Magnetic moments of NbMnCo (Amm2)

The starting structure is that of NbVCo (Amm2), with V replaced by Mn.

Method
VASP relaxed the atoms and the lattice in PBE, with PBE PAW potentials (Mn_pv, Co, Nb_pv), a 520 eV cutoff, Gaussian smearing of 0.1 eV and 3×7×7 k-points along the computed cell's own vectors. The spins are collinear and spin–orbit coupling is left out, so no moment has an orbital part. An atom's moment is the part within a sphere round it, so the atoms' moments needn't add up to the cell's. In a test, such moments on V to Ni lay typically 0.2 to 0.4 μB from measured ordered moments. In a test, a search of spin orders like the one below ended with antiparallel spins for three in four known antiferromagnets, and with parallel ones for seven in eight ferromagnets.

Computing times, on virtual CPUs of a shared server
Method | k-points | Work | Runs | Total CPU time
PBE (VASP) | 3×7×7 | 1 cell of 12 atoms, relaxed | 6 | 21 h
A total includes any relaxation, mostly from another method's geometry, and further runs for band edges, spin states, other properties or references, whose cells and meshes can differ.

The PBE formation energy is against the pure elements, each relaxed by the same method, and has no fitted corrections. In a test on known compounds, such values lay typically 0.05 eV per atom from measured enthalpies, and over 0.18 in one case of ten. It doesn't show whether the crystal is stable against other compounds.

Structure
The crystal is orthorhombic, Amm2 (No. 38), with a = 7.936 Å, b = 4.776 Å, c = 8.233 Å. These and the sites are of the conventional cell, and the computed one has 12 atoms.

Element | Site | Position | Spin moment in PBE (μB)
Mn | 2b | 1/2, 0, 0.1648 | 1.70
Mn | 4d | 0, 0.2578, 0.0875 | −0.30
Mn | 2a | 0, 0, 0.8290 | 0.12
Co | 4c | 0.2477, 0, 0.0001 | 0.17
Co | 4e | 1/2, 0.2474, 0.4121 | 0.47
Nb | 4c | 0.3177, 0, 0.6684 | −0.20
Nb | 4c | 0.1872, 0, 0.3352 | −0.09

Results
Property | Method and value
Net spin moment of the 12-atom cell | PBE gives 1.83 μB
Formation energy | PBE gives −0.170 eV/atom
Volume | PBE gives 13.00 Å³ per atom

In PBE the state given has antiparallel spins that don't cancel, and no gap or one of under 0.1 eV. Its spins started with sizes of 4 μB on Mn and 2.5 μB on Co. The crystal was first relaxed from a start with parallel spins, and two other patterns of signs were then tried at that geometry. The first state is the one given. The nearest other had antiparallel spins that cancel, and lay 2 meV per atom of Co or Mn above it. So small a difference leaves the true order open. The relaxation kept the symmetry of the atoms and their starting spins. Any distortions of under 0.02 Å were then averaged out.